Crystal record: La2ZnZrO6 (Fm-3m)

This crystal was built from La2CoTiO6 (Fm-3m) by replacing Co by Zn, then replacing Ti by Zr.

PBEsol: plane-wave DFT (Quantum ESPRESSO), gave the structure
MACE-MPA-0: machine-learned potential, relaxed for itself
LDA: plane-wave DFT (VASP), at the PBEsol geometry

Computing times, on virtual CPUs of a shared server
Method | k-points | One run
PBEsol (Quantum ESPRESSO) | 6×6×6 | 2.4 min on 2 CPUs
LDA (VASP) | 6×6×6 | not given
MACE-MPA-0 | n/a | under 1 s on 1 CPU
One run is the wall time to compute the 10-atom cell from scratch, at fixed geometry with those k-points, plus any analysis of its bands, orbitals and charges, which differs between methods.

A machine-learned potential finds that this structure, once disturbed, distorts and gains at least 214 meV per atom.

The crystal is cubic (Fm-3m). Its primitive cell in POSCAR format:
La2ZnZrO6
1.0
0 4.0238 4.0238
4.0238 0 4.0238
4.0238 4.0238 0
O Zr Zn La
6 1 1 2
Direct
0.2517 0.7483 0.2517
0.2517 0.7483 0.7483
0.7483 0.2517 0.7483
0.7483 0.2517 0.2517
0.7483 0.7483 0.2517
0.2517 0.2517 0.7483
0 0 0
0.5 0.5 0.5
0.75 0.75 0.75
0.25 0.25 0.25

Zr has 6 O at 2.03 Å; Zn has 6 O at 2.00 Å.

At 0 K, MACE-MPA-0 finds it unstable, with imaginary vibration at the zone centre (down to 274i cm⁻¹).

Band gap (eV): PBEsol gives 1.76, LDA gives 1.75
Formation energy (eV/atom): PBEsol gives −2.906, MACE-MPA-0 gives −2.939
Volume per atom (Å³): PBEsol gives 13.03, MACE-MPA-0 gives 13.62
Harmonic-mean electron mass (m_e): LDA gives 0.674

In PBEsol the gap is indirect; the valence edge is mainly O p and Zn d; the conduction edge is mainly La d.